Relaxed structures: Ge2N2O

Biaxial strain was applied to Ge2N2O in the (001) plane. Positive strain is tensile. The atoms and the rest of the lattice relaxed, so that the only stress is the imposed one.

Ge2N2O (Cmc21), -1.6% biaxial strain in the (001) plane, relaxed in PBEsol (VASP) (doubtful):
{"group": "Cmc2_1", "cell": {"a": 9.19, "b": 5.691, "c": 5.141}, "sites": [["Ge", "8b", 0.174, 0.1573, 0.3831], ["N", "8b", 0.2019, 0.1307, 0.7335], ["O", "4a", 0, 0.2597, 0.2948]]}

Ge2N2O (Cmc21), -1.6% biaxial strain in the (001) plane, relaxed in PBE (CP2K):
{"group": "Cmc2_1", "cell": {"a": 9.31, "b": 5.76, "c": 5.207}, "sites": [["Ge", "8b", 0.1737, 0.1572, 0.3834], ["N", "8b", 0.203, 0.13, 0.7331], ["O", "4a", 0, 0.2582, 0.2951]]}

Ge2N2O (Cmc21), -0.8% biaxial strain in the (001) plane, relaxed in PBE (CP2K):
{"group": "Cmc2_1", "cell": {"a": 9.386, "b": 5.806, "c": 5.2}, "sites": [["Ge", "8b", 0.1741, 0.156, 0.3832], ["N", "8b", 0.2057, 0.1289, 0.7326], ["O", "4a", 0, 0.2508, 0.2964]]}

Ge2N2O (Cmc21), +0.8% biaxial strain in the (001) plane, relaxed in PBE (CP2K):
{"group": "Cmc2_1", "cell": {"a": 9.537, "b": 5.9, "c": 5.185}, "sites": [["Ge", "8b", 0.1748, 0.1538, 0.3828], ["N", "8b", 0.211, 0.1268, 0.7316], ["O", "4a", 0, 0.236, 0.2992]]}

Ge2N2O (Cmc21), +1.6% biaxial strain in the (001) plane, relaxed in PBE (CP2K):
{"group": "Cmc2_1", "cell": {"a": 9.613, "b": 5.947, "c": 5.176}, "sites": [["Ge", "8b", 0.175, 0.1528, 0.3825], ["N", "8b", 0.2133, 0.1258, 0.7312], ["O", "4a", 0, 0.2292, 0.3006]]}

Ge2N2O (Cmc21), +1.6% biaxial strain in the (001) plane, other dimensions held, relaxed in PBE (CP2K):
{"group": "Cmc2_1", "cell": {"a": 9.613, "b": 5.947, "c": 5.195}, "sites": [["Ge", "8b", 0.1753, 0.1525, 0.3827], ["N", "8b", 0.2137, 0.1257, 0.7305], ["O", "4a", 0, 0.2284, 0.3017]]}
